Ba4Co2O7 (Cmce)

The starting structure is that of Ca4Mn2O7 (Cmce), with Mn replaced by Co, and Ca replaced by Ba.

Method
VASP relaxed the atoms and the lattice in PBE+U, with PBE PAW potentials (O, Co, Ba_sv_GW), a 520 eV cutoff, Gaussian smearing of 0.05 eV, U = 3.32 eV on Co d and 4×4×2 k-points along the computed cell's own vectors. r2SCAN was run once at that geometry, with no U, from the same starting spins. The spins are collinear and spin–orbit coupling is left out, so no moment has an orbital part. An atom's moment is the part within a sphere round it, so the atoms' moments needn't add up to the cell's. In a test, such moments on V to Ni lay typically 0.2 to 0.4 μB from measured ordered moments. In a test, a search of spin orders like the one below ended with antiparallel spins for three in four known antiferromagnets, and with parallel ones for seven in eight ferromagnets.

Computing times, on virtual CPUs of a shared Intel Xeon server
Method | k-points | Work | Runs | Total CPU time
PBE+U (VASP) | 4×4×2 | 1 cell of 26 atoms, relaxed | 18 | 32 h
r2SCAN (VASP) | 4×4×2 | 1 cell of 26 atoms, fixed geometry | 1 | 1.9 h
A total includes any relaxation, mostly from another method's geometry, and further runs for band edges, spin states, other properties or references, whose cells and meshes can differ.

The PBE+U formation energy is against the pure elements, each relaxed by the same method but with no U on Co. It includes the fitted corrections of Wang et al. (2021) that the Materials Project uses: −0.687 eV for each O and −1.638 eV for each Co. In a test on known compounds, such values lay typically 0.05 eV per atom from measured enthalpies, and over 0.18 in one case of ten. It doesn't show whether the crystal is stable against other compounds.

Structure
The crystal is orthorhombic (Cmce). Its 26-atom cell in JSON:
{"lattice_angstrom": [[6.3955, -2.924, 0.0], [6.3955, 2.924, 0.0], [0.0, 0.0, 11.6335]], "species": ["O", "O", "O", "O", "O", "O", "O", "O", "O", "O", "O", "O", "O", "O", "Co", "Co", "Co", "Co", "Ba", "Ba", "Ba", "Ba", "Ba", "Ba", "Ba", "Ba"], "fractional": [[0.5, 0.5, 0.0], [0.0, 0.0, 0.5], [0.9764, 0.0236, 0.7542], [0.4764, 0.5236, 0.7458], [0.5236, 0.4764, 0.2542], [0.0236, 0.9764, 0.2458], [0.1517, 0.5587, 0.3903], [0.9413, 0.3483, 0.1097], [0.3483, 0.9413, 0.8903], [0.5587, 0.1517, 0.6097], [0.8483, 0.4413, 0.6097], [0.0587, 0.6517, 0.8903], [0.4413, 0.8483, 0.3903], [0.6517, 0.0587, 0.1097], [0.7493, 0.2507, 0.1332], [0.7507, 0.2493, 0.6332], [0.2493, 0.7507, 0.3668], [0.2507, 0.7493, 0.8668], [0.9137, 0.3706, 0.3757], [0.1294, 0.5863, 0.1242], [0.5863, 0.1294, 0.8758], [0.3706, 0.9137, 0.6242], [0.6294, 0.0863, 0.3757], [0.4137, 0.8706, 0.1242], [0.8706, 0.4137, 0.8758], [0.0863, 0.6294, 0.6242]]}

Spin moments in μB, in the same order of atoms:
PBE+U: 0.00 0.00 0.08 −0.08 0.08 −0.08 −0.18 0.18 −0.18 0.18 0.18 −0.18 −0.18 0.18 2.88 2.88 −2.88 −2.88 0.00 0.00 0.00 0.00 0.00 0.00 0.00 0.00
r2SCAN: 0.00 0.00 0.10 −0.10 0.10 −0.10 −0.21 0.21 −0.21 0.21 0.21 −0.21 −0.21 0.21 2.82 2.82 −2.82 −2.82 0.00 0.00 0.00 0.00 0.00 0.00 0.00 0.00

Results
Net spin moment of the 26-atom cell: PBE+U gives 0.00 μB, r2SCAN gives 0.00 μB
Formation energy: PBE+U gives −2.392 eV/atom
Volume: PBE+U gives 16.73 Å³ per atom

In PBE+U the state given has antiparallel spins that cancel, and a gap at the computed k-points. Its spins started with sizes of 4 μB on Co. The crystal was first relaxed from a start with parallel spins, and two other patterns of signs were then tried at that geometry. The lower lay 199 meV per atom of Co below the first state, so it was relaxed in its turn and is the one given. The first had parallel spins, with a net moment of 16.00 μB for this cell. An order that wasn't tried may lie lower. The same was done from low starting moments on Co, which ended 12 meV per atom higher, with up to 2.0 μB on Co. The relaxation kept the symmetry of the atoms and their starting spins. Any distortions of under 0.02 Å were then averaged out.